Computed properties of Ag2PdGe (P-6m2)

This crystal was derived from Ag2PdSn (P-6m2; itself made from Ag3Sn by substitution) by replacing Sn by Ge.

Structure relaxed by PBEsol in a DFT program. Relaxed separately: the machine-learned potential PET-OMAD-S.

Computing times, on virtual CPUs of a shared Intel Xeon (Granite Rapids) server
Method | k-points | One run
PBEsol | 16×16×5 | 54 s on 1 CPU
r2SCAN | 16×16×5 | 63 s on 1 CPU
PET-OMAD-S | n/a | under 1 s on 1 CPU
One run is the wall time to compute the 4-atom cell from scratch, at fixed geometry with those k-points, plus any analysis of its bands, orbitals and charges, which differs between methods.

The plasma energy is the unscreened one, from the bands' slopes on the Fermi surface, which was sampled on a fine grid of its own, and not on the k-mesh. It is not the plasmon's energy, which is shifted by transitions between bands. Among metals that have been measured, Drude fits to optical data mostly come within 10% of such values for simple and noble metals. They are up to about 40% lower for transition metals and their compounds, and lower still for strongly correlated ones. The mean over directions is a root mean square. The product ρλ of resistivity and mean free path follows from the Fermi surface alone, which was sampled on a fine grid of its own, and not on the k-mesh. It assumes one mean free path λ for all electrons, and gives neither ρ nor λ by itself. The smaller it is, the less resistivity a thin film's or wire's surfaces add. As a guide to real films it is rough: among metals that have been measured, fits to resistivity against thickness match it for some, and are larger for most, at times tenfold. The mean over directions is a harmonic one, and can be far from the value in any one direction: here the values in the basal plane and along c differ by a factor of up to 1.9.

The crystal is hexagonal (P-6m2). Its primitive cell in JSON:
{"lattice_angstrom": [[2.8613, 0.0, 0.0], [-1.4306, 2.4779, 0.0], [0.0, 0.0, 9.192]], "species": ["Pd", "Ag", "Ag", "Ge"], "fractional": [[0.0, 0.0, 0.5], [0.6667, 0.3333, 0.2539], [0.6667, 0.3333, 0.7461], [0.0, 0.0, 0.0]]}

At 0 K, PBEsol finds an imaginary vibration in a supercell of 72 atoms, which may only come from too few k-points. In PBEsol it is unstable against its elements.

Property | PBEsol | PET-OMAD-S
Formation energy (eV/atom) | 0.058 | 0.061
Volume per atom (Å³) | 16.29 | 16.30
Drude plasma energy (mean over directions), in eV | 7.69 | n/a
Resistivity times mean free path, ρλ (mean over directions), in 10⁻¹⁶ Ω m² | 8.17 | n/a

It has no band gap in PBEsol, and the states at the Fermi level are mainly Pd d and Ge p.